Relaxed structures: Nb2GaC

Biaxial strain was applied to Nb2GaC in the (0001) plane. Positive strain is tensile. The atoms and the rest of the lattice relaxed, so that the only stress is the imposed one.

Nb2GaC (P63/mmc), relaxed in mBEEF (VASP):
{"group": "P6_3/mmc", "cell": {"a": 3.124, "c": 13.473}, "sites": [["C", "2a", 0, 0, 0], ["Ga", "2c", "1/3", "2/3", 0.25], ["Nb", "4f", "1/3", "2/3", 0.5897]]}

Nb2GaC (P63/mmc), relaxed in r2SCAN+D3(BJ)-ATM+SOC (our DFT code):
{"group": "P6_3/mmc", "cell": {"a": 3.129, "c": 13.515}, "sites": [["C", "2a", 0, 0, 0], ["Ga", "2c", "1/3", "2/3", 0.25], ["Nb", "4f", "1/3", "2/3", 0.5905]]}

Nb2GaC (P63/mmc), -1.5% biaxial strain in the (0001) plane, relaxed in r2SCAN (our DFT code):
{"group": "P6_3/mmc", "cell": {"a": 3.091, "c": 13.748}, "sites": [["C", "2a", 0, 0, 0], ["Ga", "2c", "1/3", "2/3", 0.25], ["Nb", "4f", "1/3", "2/3", 0.5906]]}

Nb2GaC (P63/mmc), -1.5% biaxial strain in the (0001) plane, relaxed in PBEsol (our DFT code):
{"group": "P6_3/mmc", "cell": {"a": 3.071, "c": 13.664}, "sites": [["C", "2a", 0, 0, 0], ["Ga", "2c", "1/3", "2/3", 0.25], ["Nb", "4f", "1/3", "2/3", 0.5903]]}

Nb2GaC (P63/mmc), -1.5% biaxial strain in the (0001) plane, relaxed in mBEEF (VASP):
{"group": "P6_3/mmc", "cell": {"a": 3.077, "c": 13.713}, "sites": [["C", "2a", 0, 0, 0], ["Ga", "2c", "1/3", "2/3", 0.25], ["Nb", "4f", "1/3", "2/3", 0.59]]}

Nb2GaC (P63/mmc), -1.5% biaxial strain in the (0001) plane, relaxed in r2SCAN+D3(BJ)-ATM+SOC (our DFT code):
{"group": "P6_3/mmc", "cell": {"a": 3.082, "c": 13.712}, "sites": [["C", "2a", 0, 0, 0], ["Ga", "2c", "1/3", "2/3", 0.25], ["Nb", "4f", "1/3", "2/3", 0.5908]]}

Nb2GaC (P63/mmc), -1.5% biaxial strain in the (0001) plane, relaxed in HISS (our DFT code):
{"group": "P6_3/mmc", "cell": {"a": 3.061, "c": 13.707}, "sites": [["C", "2a", 0, 0, 0], ["Ga", "2c", "1/3", "2/3", 0.25], ["Nb", "4f", "1/3", "2/3", 0.5895]]}

Nb2GaC (P63/mmc), -1.5% biaxial strain in the (0001) plane, relaxed in HSE06 (our DFT code):
{"group": "P6_3/mmc", "cell": {"a": 3.071, "c": 13.757}, "sites": [["C", "2a", 0, 0, 0], ["Ga", "2c", "1/3", "2/3", 0.25], ["Nb", "4f", "1/3", "2/3", 0.5894]]}

Nb2GaC (P63/mmc), -0.75% biaxial strain in the (0001) plane, relaxed in r2SCAN (our DFT code):
{"group": "P6_3/mmc", "cell": {"a": 3.114, "c": 13.649}, "sites": [["C", "2a", 0, 0, 0], ["Ga", "2c", "1/3", "2/3", 0.25], ["Nb", "4f", "1/3", "2/3", 0.5904]]}

Nb2GaC (P63/mmc), -0.75% biaxial strain in the (0001) plane, relaxed in PBEsol (our DFT code):
{"group": "P6_3/mmc", "cell": {"a": 3.094, "c": 13.564}, "sites": [["C", "2a", 0, 0, 0], ["Ga", "2c", "1/3", "2/3", 0.25], ["Nb", "4f", "1/3", "2/3", 0.5901]]}

Nb2GaC (P63/mmc), -0.75% biaxial strain in the (0001) plane, relaxed in mBEEF (VASP):
{"group": "P6_3/mmc", "cell": {"a": 3.101, "c": 13.591}, "sites": [["C", "2a", 0, 0, 0], ["Ga", "2c", "1/3", "2/3", 0.25], ["Nb", "4f", "1/3", "2/3", 0.5898]]}

Nb2GaC (P63/mmc), -0.75% biaxial strain in the (0001) plane, relaxed in r2SCAN+D3(BJ)-ATM+SOC (our DFT code):
{"group": "P6_3/mmc", "cell": {"a": 3.105, "c": 13.613}, "sites": [["C", "2a", 0, 0, 0], ["Ga", "2c", "1/3", "2/3", 0.25], ["Nb", "4f", "1/3", "2/3", 0.5907]]}

Nb2GaC (P63/mmc), -0.75% biaxial strain in the (0001) plane, relaxed in HISS (our DFT code):
{"group": "P6_3/mmc", "cell": {"a": 3.085, "c": 13.623}, "sites": [["C", "2a", 0, 0, 0], ["Ga", "2c", "1/3", "2/3", 0.25], ["Nb", "4f", "1/3", "2/3", 0.5894]]}

Nb2GaC (P63/mmc), -0.75% biaxial strain in the (0001) plane, relaxed in HSE06 (our DFT code):
{"group": "P6_3/mmc", "cell": {"a": 3.094, "c": 13.672}, "sites": [["C", "2a", 0, 0, 0], ["Ga", "2c", "1/3", "2/3", 0.25], ["Nb", "4f", "1/3", "2/3", 0.5893]]}

Nb2GaC (P63/mmc), +0.75% biaxial strain in the (0001) plane, relaxed in r2SCAN (our DFT code):
{"group": "P6_3/mmc", "cell": {"a": 3.161, "c": 13.455}, "sites": [["C", "2a", 0, 0, 0], ["Ga", "2c", "1/3", "2/3", 0.25], ["Nb", "4f", "1/3", "2/3", 0.59]]}

Nb2GaC (P63/mmc), +0.75% biaxial strain in the (0001) plane, relaxed in PBEsol (our DFT code):
{"group": "P6_3/mmc", "cell": {"a": 3.141, "c": 13.375}, "sites": [["C", "2a", 0, 0, 0], ["Ga", "2c", "1/3", "2/3", 0.25], ["Nb", "4f", "1/3", "2/3", 0.5898]]}

Nb2GaC (P63/mmc), +0.75% biaxial strain in the (0001) plane, relaxed in mBEEF (VASP):
{"group": "P6_3/mmc", "cell": {"a": 3.148, "c": 13.372}, "sites": [["C", "2a", 0, 0, 0], ["Ga", "2c", "1/3", "2/3", 0.25], ["Nb", "4f", "1/3", "2/3", 0.5895]]}

Nb2GaC (P63/mmc), +0.75% biaxial strain in the (0001) plane, relaxed in r2SCAN+D3(BJ)-ATM+SOC (our DFT code):
{"group": "P6_3/mmc", "cell": {"a": 3.152, "c": 13.416}, "sites": [["C", "2a", 0, 0, 0], ["Ga", "2c", "1/3", "2/3", 0.25], ["Nb", "4f", "1/3", "2/3", 0.5903]]}

Nb2GaC (P63/mmc), +0.75% biaxial strain in the (0001) plane, relaxed in HISS (our DFT code):
{"group": "P6_3/mmc", "cell": {"a": 3.131, "c": 13.433}, "sites": [["C", "2a", 0, 0, 0], ["Ga", "2c", "1/3", "2/3", 0.25], ["Nb", "4f", "1/3", "2/3", 0.5891]]}

Nb2GaC (P63/mmc), +0.75% biaxial strain in the (0001) plane, relaxed in HSE06 (our DFT code):
{"group": "P6_3/mmc", "cell": {"a": 3.141, "c": 13.479}, "sites": [["C", "2a", 0, 0, 0], ["Ga", "2c", "1/3", "2/3", 0.25], ["Nb", "4f", "1/3", "2/3", 0.5889]]}

Nb2GaC (P63/mmc), +1.5% biaxial strain in the (0001) plane, relaxed in r2SCAN (our DFT code):
{"group": "P6_3/mmc", "cell": {"a": 3.185, "c": 13.356}, "sites": [["C", "2a", 0, 0, 0], ["Ga", "2c", "1/3", "2/3", 0.25], ["Nb", "4f", "1/3", "2/3", 0.5899]]}

Nb2GaC (P63/mmc), +1.5% biaxial strain in the (0001) plane, relaxed in PBEsol (our DFT code):
{"group": "P6_3/mmc", "cell": {"a": 3.165, "c": 13.281}, "sites": [["C", "2a", 0, 0, 0], ["Ga", "2c", "1/3", "2/3", 0.25], ["Nb", "4f", "1/3", "2/3", 0.5896]]}

Nb2GaC (P63/mmc), +1.5% biaxial strain in the (0001) plane, relaxed in mBEEF (VASP):
{"group": "P6_3/mmc", "cell": {"a": 3.171, "c": 13.285}, "sites": [["C", "2a", 0, 0, 0], ["Ga", "2c", "1/3", "2/3", 0.25], ["Nb", "4f", "1/3", "2/3", 0.5893]]}

Nb2GaC (P63/mmc), +1.5% biaxial strain in the (0001) plane, relaxed in r2SCAN+D3(BJ)-ATM+SOC (our DFT code):
{"group": "P6_3/mmc", "cell": {"a": 3.176, "c": 13.315}, "sites": [["C", "2a", 0, 0, 0], ["Ga", "2c", "1/3", "2/3", 0.25], ["Nb", "4f", "1/3", "2/3", 0.5902]]}

Nb2GaC (P63/mmc), +1.5% biaxial strain in the (0001) plane, relaxed in HISS (our DFT code):
{"group": "P6_3/mmc", "cell": {"a": 3.155, "c": 13.322}, "sites": [["C", "2a", 0, 0, 0], ["Ga", "2c", "1/3", "2/3", 0.25], ["Nb", "4f", "1/3", "2/3", 0.5888]]}

Nb2GaC (P63/mmc), +1.5% biaxial strain in the (0001) plane, relaxed in HSE06 (our DFT code):
{"group": "P6_3/mmc", "cell": {"a": 3.164, "c": 13.365}, "sites": [["C", "2a", 0, 0, 0], ["Ga", "2c", "1/3", "2/3", 0.25], ["Nb", "4f", "1/3", "2/3", 0.5887]]}

Nb2GaC (P63/mmc), +1.5% biaxial strain in the (0001) plane, other dimensions held, relaxed in r2SCAN (our DFT code):
{"group": "P6_3/mmc", "cell": {"a": 3.185, "c": 13.552}, "sites": [["C", "2a", 0, 0, 0], ["Ga", "2c", "1/3", "2/3", 0.25], ["Nb", "4f", "1/3", "2/3", 0.5892]]}

Nb2GaC (P63/mmc), +1.5% biaxial strain in the (0001) plane, other dimensions held, relaxed in PBEsol (our DFT code):
{"group": "P6_3/mmc", "cell": {"a": 3.165, "c": 13.468}, "sites": [["C", "2a", 0, 0, 0], ["Ga", "2c", "1/3", "2/3", 0.25], ["Nb", "4f", "1/3", "2/3", 0.589]]}

Nb2GaC (P63/mmc), +1.5% biaxial strain in the (0001) plane, other dimensions held, relaxed in mBEEF (VASP):
{"group": "P6_3/mmc", "cell": {"a": 3.171, "c": 13.473}, "sites": [["C", "2a", 0, 0, 0], ["Ga", "2c", "1/3", "2/3", 0.25], ["Nb", "4f", "1/3", "2/3", 0.5886]]}

Nb2GaC (P63/mmc), +1.5% biaxial strain in the (0001) plane, other dimensions held, relaxed in r2SCAN+D3(BJ)-ATM+SOC (our DFT code):
{"group": "P6_3/mmc", "cell": {"a": 3.176, "c": 13.514}, "sites": [["C", "2a", 0, 0, 0], ["Ga", "2c", "1/3", "2/3", 0.25], ["Nb", "4f", "1/3", "2/3", 0.5896]]}

Nb2GaC (P63/mmc), +1.5% biaxial strain in the (0001) plane, other dimensions held, relaxed in HISS (our DFT code):
{"group": "P6_3/mmc", "cell": {"a": 3.155, "c": 13.536}, "sites": [["C", "2a", 0, 0, 0], ["Ga", "2c", "1/3", "2/3", 0.25], ["Nb", "4f", "1/3", "2/3", 0.5882]]}

Nb2GaC (P63/mmc), +1.5% biaxial strain in the (0001) plane, other dimensions held, relaxed in HSE06 (our DFT code):
{"group": "P6_3/mmc", "cell": {"a": 3.164, "c": 13.585}, "sites": [["C", "2a", 0, 0, 0], ["Ga", "2c", "1/3", "2/3", 0.25], ["Nb", "4f", "1/3", "2/3", 0.5881]]}
